Relaxed structures: Sc3InO2

One point defect at a time was put into Sc3InO2: O vacancy; In-on-Sc antisite (12-fold site); Sc interstitial. The perfect cell has 24 atoms. Its lattice was held, and the atoms relaxed.

Sc3InO2 (Pmmn), relaxed in r2SCAN+rVV10:
{"group": "Pmmn", "origin": 2, "cell": {"a": 3.503, "b": 10.615, "c": 5.737}, "sites": [["In", "2b", 0.25, 0.75, 0.6244], ["O", "4e", 0.25, 0.064, 0.8767], ["Sc", "2a", 0.25, 0.25, 0.8114], ["Sc", "4e", 0.25, 0.021, 0.2284]]}

A neutral O vacancy in Sc3InO2 (Pmmn), 24-atom cell, relaxed in r2SCAN:
23
Lattice="-3.5109 0 5.7778 3.5109 0 5.7778 0 10.6361 0" pbc="T T T"
Sc -0.016 2.45 1.322
Sc 0.007 8.175 1.315
In 0.015 5.324 3.569
Sc -1.755 2.945 4.436
Sc 1.755 2.845 4.451
Sc -1.755 7.783 4.456
Sc 1.755 7.77 4.458
Sc -0.016 0.018 4.728
O -0.067 2.01 5.1
O 0.005 8.667 5.083
O 1.755 3.327 6.471
O -1.755 7.232 6.464
O 1.755 7.278 6.471
Sc -1.755 5.263 6.824
Sc 1.755 5.296 6.838
Sc 0.016 2.45 7.1
Sc -0.007 8.175 7.093
In -1.755 10.634 7.98
In 1.755 10.629 7.975
In -0.015 5.324 9.346
Sc 0.016 0.018 10.506
O 0.067 2.01 10.878
O -0.005 8.667 10.861

A neutral O vacancy in Sc3InO2 (Pmmn), 24-atom cell, relaxed in PBEsol:
23
Lattice="-3.4972 0 5.6691 3.4972 0 5.6691 0 10.5829 0" pbc="T T T"
Sc -0.017 2.436 1.307
Sc 0.01 8.133 1.299
In 0.023 5.295 3.537
Sc -1.749 2.931 4.335
Sc 1.749 2.833 4.363
Sc -1.749 7.735 4.366
Sc 1.749 7.735 4.37
Sc -0.017 0.019 4.625
O -0.068 2.004 4.99
O 0.001 8.623 4.972
O 1.749 3.312 6.367
O -1.749 7.19 6.357
O 1.749 7.247 6.366
Sc -1.749 5.23 6.703
Sc 1.749 5.274 6.731
Sc 0.017 2.436 6.976
Sc -0.01 8.133 6.968
In -1.749 0 7.798
In 1.749 10.577 7.788
In -0.023 5.295 9.206
Sc 0.017 0.019 10.294
O -0.001 8.623 10.641
O 0.068 2.004 10.659

A neutral O vacancy in Sc3InO2 (Pmmn), 24-atom cell, relaxed in r2SCAN+rVV10:
23
Lattice="-3.503 0 5.7374 3.503 0 5.7374 0 10.6145 0" pbc="T T T"
Sc -0.015 2.446 1.319
Sc 0.007 8.158 1.314
In 0.016 5.314 3.554
Sc 1.752 2.838 4.411
Sc -1.752 2.943 4.399
Sc -1.752 7.763 4.419
Sc 1.752 7.756 4.421
Sc -0.017 0.018 4.697
O 0.003 8.648 5.044
O -0.067 2.008 5.059
O 1.752 3.318 6.428
O -1.752 7.216 6.424
O 1.752 7.265 6.43
Sc -1.752 5.249 6.775
Sc 1.752 5.285 6.788
Sc 0.015 2.446 7.057
Sc -0.007 8.158 7.051
In -1.752 10.612 7.916
In 1.752 10.608 7.908
In -0.016 5.314 9.292
Sc 0.017 0.018 10.435
O 0.067 2.008 10.797
O -0.003 8.648 10.782

A neutral In-on-Sc antisite (12-fold site) in Sc3InO2 (Pmmn), 24-atom cell, relaxed in r2SCAN:
{"group": "Amm2", "cell": {"a": 10.636, "b": 7.022, "c": 11.556}, "sites": [["In", "2a", 0, 0, 0.4418], ["In", "2a", 0, 0, 0.9411], ["In", "2b", 0.5, 0, 0.3348], ["In", "4e", 0.5, 0.2436, 0.5565], ["O", "4c", 0.2838, 0, 0.3189], ["O", "4c", 0.3142, 0, 0.8107], ["O", "8f", 0.1842, 0.2463, 0.6883], ["Sc", "2b", 0.5, 0, 0.844], ["Sc", "4c", 0.269, 0, 0.6355], ["Sc", "4c", 0.27, 0, 0.1413], ["Sc", "4d", 0, 0.2484, 0.6505], ["Sc", "8f", 0.2213, 0.2459, 0.8646]]}

A neutral In-on-Sc antisite (12-fold site) in Sc3InO2 (Pmmn), 24-atom cell, relaxed in PBEsol:
{"group": "Amm2", "cell": {"a": 10.583, "b": 6.994, "c": 11.338}, "sites": [["In", "2a", 0, 0, 0.4381], ["In", "2a", 0, 0, 0.9386], ["In", "2b", 0.5, 0, 0.3354], ["In", "4e", 0.5, 0.2457, 0.56], ["O", "4c", 0.2827, 0, 0.3204], ["O", "4c", 0.314, 0, 0.8116], ["O", "8f", 0.1843, 0.2459, 0.687], ["Sc", "2b", 0.5, 0, 0.8446], ["Sc", "4c", 0.2685, 0, 0.1404], ["Sc", "4c", 0.2696, 0, 0.6343], ["Sc", "4d", 0, 0.2472, 0.6495], ["Sc", "8f", 0.2215, 0.2451, 0.8657]]}

A neutral In-on-Sc antisite (12-fold site) in Sc3InO2 (Pmmn), 24-atom cell, relaxed in r2SCAN+rVV10:
{"group": "Amm2", "cell": {"a": 10.615, "b": 7.006, "c": 11.475}, "sites": [["In", "2a", 0, 0, 0.441], ["In", "2a", 0, 0, 0.9403], ["In", "2b", 0.5, 0, 0.3338], ["In", "4e", 0.5, 0.2428, 0.5564], ["O", "4c", 0.2844, 0, 0.3197], ["O", "4c", 0.314, 0, 0.8109], ["O", "8f", 0.1844, 0.2467, 0.6881], ["Sc", "2b", 0.5, 0, 0.8432], ["Sc", "4c", 0.2687, 0, 0.6347], ["Sc", "4c", 0.2706, 0, 0.1408], ["Sc", "4d", 0, 0.2488, 0.651], ["Sc", "8f", 0.2216, 0.2457, 0.8655]]}

A neutral Sc interstitial in Sc3InO2 (Pmmn), 24-atom cell, relaxed in r2SCAN:
25
Lattice="-3.5109 0 5.7778 3.5109 0 5.7778 0 10.6361 0" pbc="T T T"
Sc 0 2.502 1.358
Sc 0 8.131 1.359
In 0 5.316 3.481
Sc 0 10.631 3.667
Sc -1.793 2.699 4.344
Sc 1.793 2.699 4.344
Sc -1.793 7.933 4.345
Sc 1.793 7.933 4.345
O 0 1.437 5.184
O 0 9.202 5.19
Sc -2.026 10.634 5.566
Sc 2.026 10.634 5.566
O -1.766 3.312 6.34
O 1.766 3.312 6.34
O -1.762 7.325 6.343
O 1.762 7.325 6.343
Sc -1.764 5.318 6.579
Sc 1.764 5.318 6.579
Sc 0 2.495 7
Sc 0 8.146 7.005
In -1.297 0.007 8.244
In 1.297 0.007 8.244
In 0 5.318 9.233
O 0 1.502 11.061
O 0 9.131 11.06

A neutral Sc interstitial in Sc3InO2 (Pmmn), 24-atom cell, relaxed in PBEsol:
25
Lattice="-3.4972 0 5.6691 3.4972 0 5.6691 0 10.5829 0" pbc="T T T"
Sc 0 2.474 1.316
Sc 0 8.11 1.316
In 0 5.292 3.475
Sc 0 0.001 3.566
Sc -1.792 2.69 4.272
Sc 1.792 2.69 4.272
Sc -1.792 7.894 4.272
Sc 1.792 7.894 4.272
O 0 9.141 5.05
O 0 1.442 5.051
Sc -2.02 0 5.422
Sc 2.02 0 5.422
O -1.761 3.309 6.242
O 1.761 3.309 6.242
O -1.762 7.274 6.241
O 1.762 7.274 6.241
Sc -1.762 5.291 6.534
Sc 1.762 5.291 6.534
Sc 0 2.472 6.858
Sc 0 8.11 6.857
In -1.288 10.582 8.065
In 1.288 10.582 8.065
In 0 5.291 9.118
O 0 1.503 10.808
O 0 9.081 10.808

A neutral Sc interstitial in Sc3InO2 (Pmmn), 24-atom cell, relaxed in r2SCAN+rVV10:
25
Lattice="-3.503 0 5.7374 3.503 0 5.7374 0 10.6145 0" pbc="T T T"
Sc 0 2.497 1.353
Sc 0 8.116 1.354
In 0 5.306 3.464
Sc 0 10.612 3.631
Sc -1.787 2.695 4.307
Sc 1.787 2.695 4.307
Sc -1.788 7.918 4.307
Sc 1.788 7.918 4.307
O 0 1.43 5.15
O 0 9.185 5.153
Sc -2.02 -0.001 5.528
Sc 2.02 -0.001 5.528
O -1.761 3.303 6.299
O 1.761 3.303 6.299
O -1.76 7.313 6.301
O 1.76 7.313 6.301
Sc -1.76 5.307 6.528
Sc 1.76 5.307 6.528
Sc 0 2.49 6.961
Sc 0 8.127 6.963
In -1.29 0.003 8.19
In 1.29 0.003 8.19
In 0 5.307 9.174
O 0 1.499 10.979
O 0 9.114 10.979
